Relaxed structures: UFe2Si2

Biaxial strain was applied to UFe2Si2 in the (001) plane. Positive strain is tensile. Indices refer to the conventional cell of the ordered crystal (I4/mmm). The atoms and the rest of the lattice relaxed, so that the only stress is the imposed one.

UFe2Si2 (I4/mmm), spin-polarized, relaxed in LDA (our DFT code):
{"group": "I4/mmm", "cell": {"a": 3.875, "c": 9.083}, "sites": [["Fe", "4d", 0, 0.5, 0.25], ["Si", "4e", 0, 0, 0.3695], ["U", "2a", 0, 0, 0]]}

UFe2Si2 (I4/mmm), spin-polarized, relaxed in TM (VASP) (doubtful):
{"group": "I4/mmm", "cell": {"a": 3.928, "c": 9.157}, "sites": [["Fe", "4d", 0, 0.5, 0.25], ["Si", "4e", 0, 0, 0.3699], ["U", "2a", 0, 0, 0]]}

UFe2Si2 (I4/mmm), +0.75% biaxial strain in the (001) plane, spin-polarized, relaxed in PBEsol (our DFT code):
{"group": "I4/mmm", "cell": {"a": 3.933, "c": 9.107}, "sites": [["Fe", "4d", 0, 0.5, 0.25], ["Si", "4e", 0, 0, 0.3695], ["U", "2a", 0, 0, 0]]}

UFe2Si2 (I4/mmm), +0.75% biaxial strain in the (001) plane, spin-polarized, relaxed in LDA (our DFT code):
{"group": "I4/mmm", "cell": {"a": 3.904, "c": 9.035}, "sites": [["Fe", "4d", 0, 0.5, 0.25], ["Si", "4e", 0, 0, 0.369], ["U", "2a", 0, 0, 0]]}

UFe2Si2 (I4/mmm), +0.75% biaxial strain in the (001) plane, spin-polarized, relaxed in TM (VASP) (doubtful):
{"group": "I4/mmm", "cell": {"a": 3.938, "c": 9.144}, "sites": [["Fe", "4d", 0, 0.5, 0.25], ["Si", "4e", 0, 0, 0.3698], ["U", "2a", 0, 0, 0]]}

UFe2Si2 (I4/mmm), +1.5% biaxial strain in the (001) plane, spin-polarized, relaxed in PBEsol (our DFT code):
{"group": "I4/mmm", "cell": {"a": 3.962, "c": 9.065}, "sites": [["Fe", "4d", 0, 0.5, 0.25], ["Si", "4e", 0, 0, 0.3692], ["U", "2a", 0, 0, 0]]}

UFe2Si2 (I4/mmm), +1.5% biaxial strain in the (001) plane, spin-polarized, relaxed in LDA (our DFT code):
{"group": "I4/mmm", "cell": {"a": 3.933, "c": 8.991}, "sites": [["Fe", "4d", 0, 0.5, 0.25], ["Si", "4e", 0, 0, 0.3687], ["U", "2a", 0, 0, 0]]}

UFe2Si2 (I4/mmm), +1.5% biaxial strain in the (001) plane, spin-polarized, relaxed in TM (VASP) (doubtful):
{"group": "I4/mmm", "cell": {"a": 3.967, "c": 9.104}, "sites": [["Fe", "4d", 0, 0.5, 0.25], ["Si", "4e", 0, 0, 0.3692], ["U", "2a", 0, 0, 0]]}

UFe2Si2 (I4/mmm), +2.25% biaxial strain in the (001) plane, spin-polarized, relaxed in PBEsol (our DFT code):
{"group": "I4/mmm", "cell": {"a": 3.991, "c": 9.03}, "sites": [["Fe", "4d", 0, 0.5, 0.25], ["Si", "4e", 0, 0, 0.3688], ["U", "2a", 0, 0, 0]]}

UFe2Si2 (I4/mmm), +2.25% biaxial strain in the (001) plane, spin-polarized, relaxed in LDA (our DFT code) (doubtful):
{"group": "I4/mmm", "cell": {"a": 3.963, "c": 8.948}, "sites": [["Fe", "4d", 0, 0.5, 0.25], ["Si", "4e", 0, 0, 0.3683], ["U", "2a", 0, 0, 0]]}

UFe2Si2 (I4/mmm), +2.25% biaxial strain in the (001) plane, spin-polarized, relaxed in r2SCAN (VASP) (doubtful):
{"group": "I4/mmm", "cell": {"a": 4.056, "c": 9.64}, "sites": [["Fe", "4d", 0, 0.5, 0.25], ["Si", "4e", 0, 0, 0.3779], ["U", "2a", 0, 0, 0]]}

UFe2Si2 (I4/mmm), +2.25% biaxial strain in the (001) plane, spin-polarized, relaxed in TM (VASP) (doubtful):
{"group": "I4/mmm", "cell": {"a": 3.997, "c": 9.067}, "sites": [["Fe", "4d", 0, 0.5, 0.25], ["Si", "4e", 0, 0, 0.3687], ["U", "2a", 0, 0, 0]]}

UFe2Si2 (I4/mmm), +2.25% biaxial strain in the (001) plane, other dimensions held, spin-polarized, relaxed in PBEsol (our DFT code):
{"group": "I4/mmm", "cell": {"a": 3.991, "c": 9.152}, "sites": [["Fe", "4d", 0, 0.5, 0.25], ["Si", "4e", 0, 0, 0.3687], ["U", "2a", 0, 0, 0]]}

UFe2Si2 (I4/mmm), +2.25% biaxial strain in the (001) plane, other dimensions held, spin-polarized, relaxed in LDA (our DFT code) (doubtful):
{"group": "I4/mmm", "cell": {"a": 3.963, "c": 9.083}, "sites": [["Fe", "4d", 0, 0.5, 0.25], ["Si", "4e", 0, 0, 0.3682], ["U", "2a", 0, 0, 0]]}

UFe2Si2 (I4/mmm), +2.25% biaxial strain in the (001) plane, other dimensions held, spin-polarized, relaxed in TM (VASP):
{"group": "I4/mmm", "cell": {"a": 3.997, "c": 9.123}, "sites": [["Fe", "4d", 0, 0.5, 0.25], ["Si", "4e", 0, 0, 0.3687], ["U", "2a", 0, 0, 0]]}
